Relaxed structures: KAgO2

Biaxial strain was applied to KAgO2 in the (001) plane. Positive strain is tensile. Indices refer to the conventional cell of the ordered crystal (C2/c). The atoms and the rest of the lattice relaxed, so that the only stress is the imposed one.

KAgO2 (C2/c), relaxed in r2SCAN+D4 (our DFT code):
{"group": "C2/c", "cell": {"a": 6.722, "b": 8.409, "c": 5.781, "beta": 109.1}, "sites": [["Ag", "4a", 0, 0, 0], ["K", "4e", 0, 0.3608, 0.25], ["O", "8f", 0.2061, 0.0534, 0.3283]]}

KAgO2 (C2/c), relaxed in AM05 (SIESTA):
{"group": "C2/c", "cell": {"a": 6.717, "b": 8.676, "c": 5.821, "beta": 108.46}, "sites": [["Ag", "4a", 0, 0, 0], ["K", "4e", 0, 0.3575, 0.75], ["O", "8f", 0.2065, 0.0553, 0.8255]]}

KAgO2 (C2/c), +0.5% biaxial strain in the (001) plane, relaxed in r2SCAN (our DFT code):
{"group": "C2/c", "cell": {"a": 6.786, "b": 8.556, "c": 5.793, "beta": 109.47}, "sites": [["Ag", "4a", 0, 0, 0], ["K", "4e", 0, 0.3599, 0.25], ["O", "8f", 0.205, 0.0513, 0.3299]]}

KAgO2 (C2/c), +0.5% biaxial strain in the (001) plane, relaxed in PBEsol (our DFT code):
{"group": "C2/c", "cell": {"a": 6.736, "b": 8.613, "c": 5.768, "beta": 109.53}, "sites": [["Ag", "4a", 0, 0, 0], ["K", "4e", 0, 0.3593, 0.75], ["O", "8f", 0.2055, 0.0519, 0.8301]]}

KAgO2 (C2/c), +0.5% biaxial strain in the (001) plane, relaxed in r2SCAN+D4 (our DFT code):
{"group": "C2/c", "cell": {"a": 6.752, "b": 8.455, "c": 5.78, "beta": 109.31}, "sites": [["Ag", "4a", 0, 0, 0], ["K", "4e", 0, 0.3606, 0.25], ["O", "8f", 0.2057, 0.0527, 0.3293]]}

KAgO2 (C2/c), +0.5% biaxial strain in the (001) plane, relaxed in AM05 (SIESTA):
{"group": "C2/c", "cell": {"a": 6.751, "b": 8.719, "c": 5.82, "beta": 108.71}, "sites": [["Ag", "4a", 0, 0, 0], ["K", "4e", 0, 0.3576, 0.25], ["O", "8f", 0.206, 0.0547, 0.3266]]}

KAgO2 (C2/c), +1% biaxial strain in the (001) plane, relaxed in r2SCAN (our DFT code):
{"group": "C2/c", "cell": {"a": 6.82, "b": 8.598, "c": 5.792, "beta": 109.71}, "sites": [["Ag", "4a", 0, 0, 0], ["K", "4e", 0, 0.3599, 0.75], ["O", "8f", 0.2046, 0.0507, 0.831]]}

KAgO2 (C2/c), +1% biaxial strain in the (001) plane, relaxed in PBEsol (our DFT code):
{"group": "C2/c", "cell": {"a": 6.77, "b": 8.656, "c": 5.767, "beta": 109.78}, "sites": [["Ag", "4a", 0, 0, 0], ["K", "4e", 0, 0.3593, 0.25], ["O", "8f", 0.205, 0.0514, 0.3312]]}

KAgO2 (C2/c), +1% biaxial strain in the (001) plane, relaxed in r2SCAN+D4 (our DFT code):
{"group": "C2/c", "cell": {"a": 6.785, "b": 8.497, "c": 5.779, "beta": 109.54}, "sites": [["Ag", "4a", 0, 0, 0], ["K", "4e", 0, 0.3605, 0.75], ["O", "8f", 0.2052, 0.0521, 0.8303]]}

KAgO2 (C2/c), +1% biaxial strain in the (001) plane, relaxed in AM05 (SIESTA):
{"group": "C2/c", "cell": {"a": 6.784, "b": 8.763, "c": 5.819, "beta": 108.98}, "sites": [["Ag", "4a", 0, 0, 0], ["K", "4e", 0, 0.3575, 0.25], ["O", "8f", 0.2056, 0.0541, 0.3278]]}

KAgO2 (C2/c), +1.5% biaxial strain in the (001) plane, relaxed in r2SCAN (our DFT code):
{"group": "C2/c", "cell": {"a": 6.854, "b": 8.641, "c": 5.792, "beta": 109.95}, "sites": [["Ag", "4a", 0, 0, 0], ["K", "4e", 0, 0.3598, 0.25], ["O", "8f", 0.2041, 0.0501, 0.332]]}

KAgO2 (C2/c), +1.5% biaxial strain in the (001) plane, relaxed in PBEsol (our DFT code):
{"group": "C2/c", "cell": {"a": 6.804, "b": 8.699, "c": 5.766, "beta": 110.04}, "sites": [["Ag", "4a", 0, 0, 0], ["K", "4e", 0, 0.3593, 0.75], ["O", "8f", 0.2045, 0.0508, 0.8323]]}

KAgO2 (C2/c), +1.5% biaxial strain in the (001) plane, relaxed in r2SCAN+D4 (our DFT code):
{"group": "C2/c", "cell": {"a": 6.819, "b": 8.539, "c": 5.779, "beta": 109.77}, "sites": [["Ag", "4a", 0, 0, 0], ["K", "4e", 0, 0.3605, 0.75], ["O", "8f", 0.2047, 0.0515, 0.8314]]}

KAgO2 (C2/c), +1.5% biaxial strain in the (001) plane, relaxed in AM05 (SIESTA):
{"group": "C2/c", "cell": {"a": 6.818, "b": 8.806, "c": 5.819, "beta": 109.25}, "sites": [["Ag", "4a", 0, 0, 0], ["K", "4e", 0, 0.3575, 0.25], ["O", "8f", 0.2051, 0.0535, 0.329]]}

KAgO2 (C2/c), +1.5% biaxial strain in the (001) plane, other dimensions held, relaxed in r2SCAN (our DFT code):
{"group": "C2/c", "cell": {"a": 6.854, "b": 8.641, "c": 5.803, "beta": 109.5}, "sites": [["Ag", "4a", 0, 0, 0], ["K", "4e", 0, 0.3602, 0.75], ["O", "8f", 0.2034, 0.05, 0.8301]]}

KAgO2 (C2/c), +1.5% biaxial strain in the (001) plane, other dimensions held, relaxed in PBEsol (our DFT code):
{"group": "C2/c", "cell": {"a": 6.804, "b": 8.699, "c": 5.778, "beta": 109.55}, "sites": [["Ag", "4a", 0, 0, 0], ["K", "4e", 0, 0.3597, 0.25], ["O", "8f", 0.2039, 0.0506, 0.3303]]}

KAgO2 (C2/c), +1.5% biaxial strain in the (001) plane, other dimensions held, relaxed in r2SCAN+D4 (our DFT code):
{"group": "C2/c", "cell": {"a": 6.819, "b": 8.539, "c": 5.79, "beta": 109.33}, "sites": [["Ag", "4a", 0, 0, 0], ["K", "4e", 0, 0.3608, 0.25], ["O", "8f", 0.2041, 0.0514, 0.3295]]}

KAgO2 (C2/c), +1.5% biaxial strain in the (001) plane, other dimensions held, relaxed in AM05 (SIESTA):
{"group": "C2/c", "cell": {"a": 6.818, "b": 8.806, "c": 5.83, "beta": 108.72}, "sites": [["Ag", "4a", 0, 0, 0], ["K", "4e", 0, 0.3577, 0.25], ["O", "8f", 0.2044, 0.0534, 0.3268]]}
